Relaxed structures: Pb2TiVS6

Biaxial strain was applied to Pb2TiVS6 in the (001) plane. Positive strain is tensile. Indices refer to the conventional cell of the ordered crystal (Pmm2). On the tetragonal axes of the simpler crystal in which Ti and V aren't told apart, (001) is of the type {001}. The atoms and the rest of the lattice relaxed, so that the only stress is the imposed one.

Pb2TiVS6 (Pmm2), -0.8% biaxial strain in the (001) plane, spin-polarized, relaxed in LDA:
{"group": "Pmm2", "cell": {"a": 4.584, "b": 9.098, "c": 5.132}, "sites": [["Pb", "2g", 0, 0.2514, 0.8469], ["S", "1a", 0, 0, 0.5228], ["S", "1b", 0, 0.5, 0.5298], ["S", "1c", 0.5, 0, 0.0023], ["S", "1d", 0.5, 0.5, 0.9941], ["S", "2h", 0.5, 0.2445, 0.5305], ["Ti", "1d", 0.5, 0.5, 0.4127], ["V", "1c", 0.5, 0, 0.4033]]}

Pb2TiVS6 (Pmm2), +0.8% biaxial strain in the (001) plane, spin-polarized, relaxed in LDA:
{"group": "Pmm2", "cell": {"a": 4.658, "b": 9.244, "c": 4.887}, "sites": [["Pb", "2g", 0, 0.2534, 0.8545], ["S", "1a", 0, 0, 0.5287], ["S", "1b", 0, 0.5, 0.5206], ["S", "1c", 0.5, 0, 0.9906], ["S", "1d", 0.5, 0.5, 0.9807], ["S", "2h", 0.5, 0.2447, 0.5285], ["Ti", "1d", 0.5, 0.5, 0.4218], ["V", "1c", 0.5, 0, 0.4111]]}

Pb2TiVS6 (Pmm2), +1.6% biaxial strain in the (001) plane, spin-polarized, relaxed in LDA:
{"group": "Pmm2", "cell": {"a": 4.695, "b": 9.318, "c": 4.804}, "sites": [["Pb", "2g", 0, 0.2538, 0.8561], ["S", "1a", 0, 0, 0.5296], ["S", "1b", 0, 0.5, 0.518], ["S", "1c", 0.5, 0, 0.9867], ["S", "1d", 0.5, 0.5, 0.9767], ["S", "2h", 0.5, 0.2448, 0.5279], ["Ti", "1d", 0.5, 0.5, 0.4256], ["V", "1c", 0.5, 0, 0.4148]]}

Pb2TiVS6 (Pmm2), +1.6% biaxial strain in the (001) plane, other dimensions held, spin-polarized, relaxed in LDA:
{"group": "Pmm2", "cell": {"a": 4.695, "b": 9.318, "c": 4.999}, "sites": [["Pb", "2g", 0, 0.2531, 0.8427], ["S", "1a", 0, 0, 0.5297], ["S", "1b", 0, 0.5, 0.5223], ["S", "1c", 0.5, 0, 0.0012], ["S", "1d", 0.5, 0.5, 0.9902], ["S", "2h", 0.5, 0.2446, 0.529], ["Ti", "1d", 0.5, 0.5, 0.4208], ["V", "1c", 0.5, 0, 0.4121]]}
